Relaxed structures: V3Co7

In V3Co7, one V atom in 9 (next to 12 Co) was replaced by Cr, Mn or Ta. All runs used one cell of 30 atoms, in which the atoms and the lattice relaxed.

V3Co7 (C2/m), relaxed in PBEsol:
{"group": "C2/m", "cell": {"a": 12.688, "b": 3.487, "c": 4.922, "beta": 102.77}, "sites": [["Co", "2c", 0, 0, 0.5], ["Co", "4i", 0.0992, 0.5, 0.8031], ["Co", "4i", 0.0999, 0.5, 0.3071], ["Co", "4i", 0.202, 0, 0.1104], ["V", "2a", 0, 0, 0], ["V", "4i", 0.1927, 0, 0.6189]]}

Cr substituting for V (next to 12 Co) in V3Co7 (C2/m), 1 in 9, relaxed in PBEsol:
{"group": "P-1", "cell": {"a": 6.023, "b": 6.57, "c": 8.524, "alpha": 109.78, "beta": 90.09, "gamma": 91.12}, "sites": [["Co", "1b", 0, 0, 0.5], ["Co", "2i", 0.0017, 0.1972, 0.8023], ["Co", "2i", 0.0045, 0.1977, 0.2993], ["Co", "2i", 0.0071, 0.3997, 0.1033], ["Co", "2i", 0.3261, 0.5967, 0.5627], ["Co", "2i", 0.3286, 0.8002, 0.3639], ["Co", "2i", 0.3293, 0.8033, 0.8674], ["Co", "2i", 0.3307, 0, 0.1649], ["Co", "2i", 0.335, 0.1985, 0.467], ["Co", "2i", 0.3353, 0.1976, 0.9689], ["Co", "2i", 0.339, 0.4035, 0.7712], ["Cr", "1a", 0, 0, 0], ["V", "2i", 0.0146, 0.386, 0.6043], ["V", "2i", 0.3184, 0.613, 0.0628], ["V", "2i", 0.334, 0.0002, 0.6658], ["V", "2i", 0.3498, 0.3865, 0.2715]]}

Mn substituting for V (next to 12 Co) in V3Co7 (C2/m), 1 in 9, spin-polarized, relaxed in PBEsol:
{"group": "P-1", "cell": {"a": 6.028, "b": 6.571, "c": 8.527, "alpha": 109.79, "beta": 90.04, "gamma": 91.12}, "sites": [["Co", "1b", 0, 0, 0.5], ["Co", "2i", 0.0021, 0.1996, 0.8007], ["Co", "2i", 0.0045, 0.1985, 0.3004], ["Co", "2i", 0.0072, 0.4008, 0.1035], ["Co", "2i", 0.3273, 0.5957, 0.5624], ["Co", "2i", 0.3296, 0.7997, 0.3643], ["Co", "2i", 0.3316, 0.802, 0.8656], ["Co", "2i", 0.3322, 0.9997, 0.1664], ["Co", "2i", 0.3353, 0.1984, 0.4672], ["Co", "2i", 0.3364, 0.199, 0.9689], ["Co", "2i", 0.3388, 0.404, 0.7705], ["Mn", "1a", 0, 0, 0], ["V", "2i", 0.0133, 0.3857, 0.6039], ["V", "2i", 0.3194, 0.6143, 0.0627], ["V", "2i", 0.3345, 0.0001, 0.6662], ["V", "2i", 0.3499, 0.3856, 0.2701]]}

Ta substituting for V (next to 12 Co) in V3Co7 (C2/m), 1 in 9, relaxed in PBEsol:
{"group": "P-1", "cell": {"a": 6.064, "b": 6.606, "c": 8.585, "alpha": 109.9, "beta": 90.12, "gamma": 91.25}, "sites": [["Co", "1b", 0, 0, 0.5], ["Co", "2i", 0.0032, 0.2004, 0.7964], ["Co", "2i", 0.0051, 0.2049, 0.309], ["Co", "2i", 0.0053, 0.4112, 0.1063], ["Co", "2i", 0.3282, 0.7997, 0.365], ["Co", "2i", 0.3291, 0.5953, 0.5622], ["Co", "2i", 0.3364, 0.7976, 0.8629], ["Co", "2i", 0.3364, 0.1984, 0.4685], ["Co", "2i", 0.3393, 0.9996, 0.1707], ["Co", "2i", 0.3415, 0.4044, 0.7701], ["Co", "2i", 0.3442, 0.2056, 0.969], ["Ta", "1a", 0, 0, 0], ["V", "2i", 0.0167, 0.3863, 0.6038], ["V", "2i", 0.3167, 0.6153, 0.0625], ["V", "2i", 0.3319, 0.9996, 0.6665], ["V", "2i", 0.3459, 0.3857, 0.2709]]}
